Relaxed structures: Ir2Si

Films of Ir2Si were cut with (110), (111) or (311) faces. Each has the bulk's composition, and bare surfaces. The in-plane lattice was held at the bulk's, and all atoms relaxed.

The (110) surface of Ir2Si (Fm-3m), 11.9 Å film, relaxed in r2SCAN:
18
Lattice="3.9667 0 0 0 5.6098 0 0 0 22.8904" pbc="T T F"
Ir 0 1.325 6.513
Si 1.983 2.805 6.534
Ir 0 4.285 6.513
Si 0 0 8.524
Ir 1.983 1.397 8.481
Ir 1.983 4.212 8.481
Ir 0 1.415 10.459
Si 1.983 2.805 10.453
Ir 0 4.194 10.459
Si 0 0 12.438
Ir 1.983 1.39 12.431
Ir 1.983 4.22 12.431
Ir 0 1.408 14.409
Si 1.983 2.805 14.366
Ir 0 4.202 14.409
Si 0 0 16.357
Ir 1.983 1.48 16.378
Ir 1.983 4.13 16.378

The (110) surface of Ir2Si (Fm-3m), 11.9 Å film, relaxed in PBEsol:
18
Lattice="3.9561 0 0 0 5.5948 0 0 0 22.8904" pbc="T T F"
Ir 0 1.325 6.531
Si 1.978 2.797 6.526
Ir 0 4.27 6.531
Si 0 0 8.535
Ir 1.978 1.395 8.488
Ir 1.978 4.2 8.488
Ir 0 1.412 10.465
Si 1.978 2.797 10.453
Ir 0 4.183 10.465
Si 0 0 12.437
Ir 1.978 1.386 12.425
Ir 1.978 4.209 12.425
Ir 0 1.403 14.402
Si 1.978 2.797 14.356
Ir 0 4.192 14.402
Si 0 0 16.364
Ir 1.978 1.473 16.36
Ir 1.978 4.122 16.36

The (111) surface of Ir2Si (Fm-3m), 12.9 Å film, relaxed in r2SCAN:
12
Lattice="3.9667 0 0 -1.9834 3.4353 0 0 0 24.3057" pbc="T T F"
Ir 0 0 6.558
Si 0 2.29 7.313
Ir 1.983 1.145 8.127
Ir 0 2.29 9.737
Si 1.983 1.145 10.532
Ir 0 0 11.34
Ir 1.983 1.145 12.966
Si 0 0 13.773
Ir 0 2.29 14.569
Ir 0 0 16.178
Si 0 2.29 16.992
Ir 1.983 1.145 17.748

The (111) surface of Ir2Si (Fm-3m), 12.9 Å film, relaxed in PBEsol:
12
Lattice="3.9561 0 0 -1.9781 3.4261 0 0 0 24.3057" pbc="T T F"
Ir 0 0 6.582
Si 0 2.284 7.312
Ir 1.978 1.142 8.14
Ir 0 2.284 9.74
Si 1.978 1.142 10.537
Ir 0 0 11.342
Ir 1.978 1.142 12.963
Si 0 0 13.768
Ir 0 2.284 14.566
Ir 0 0 16.165
Si 0 2.284 16.994
Ir 1.978 1.142 17.723

The (311) surface of Ir2Si (Fm-3m), 11.8 Å film, relaxed in r2SCAN:
21
Lattice="3.9667 0 0 -1.9834 6.5781 0 0 0 23.9649" pbc="T T F"
Ir 0 5.965 6.653
Si 0 3.515 7.025
Ir 0 1.032 7.208
Ir 1.983 2.927 8.118
Si 1.983 0.595 8.649
Ir 0 4.745 9.061
Ir 0 0.002 9.877
Si 1.983 4.18 10.289
Ir 1.983 1.799 10.729
Ir 0 3.577 11.571
Si 0 1.196 11.982
Ir 1.983 5.393 12.394
Ir 1.983 0.593 13.236
Si 0 4.79 13.676
Ir 0 2.39 14.088
Ir 1.983 4.225 14.904
Si 1.983 1.797 15.316
Ir 0 6.043 15.847
Ir 0 1.36 16.757
Si 1.983 5.456 16.94
Ir 1.983 3.005 17.312

The (311) surface of Ir2Si (Fm-3m), 11.8 Å film, relaxed in PBEsol:
21
Lattice="3.9561 0 0 -1.9781 6.5605 0 0 0 23.9649" pbc="T T F"
Ir 0 5.957 6.674
Si 0 3.51 7.011
Ir 0 1.034 7.228
Ir 1.978 2.92 8.128
Si 1.978 0.599 8.666
Ir 0 4.734 9.06
Ir 1.978 6.558 9.889
Si 1.978 4.166 10.287
Ir 1.978 1.795 10.735
Ir 0 3.573 11.567
Si 0 1.193 11.982
Ir 1.978 5.373 12.398
Ir 1.978 0.59 13.23
Si 0 4.78 13.678
Ir 0 2.388 14.076
Ir 1.978 4.212 14.905
Si 1.978 1.787 15.299
Ir 0 6.026 15.836
Ir 0 1.351 16.737
Si 1.978 5.436 16.954
Ir 1.978 2.989 17.29
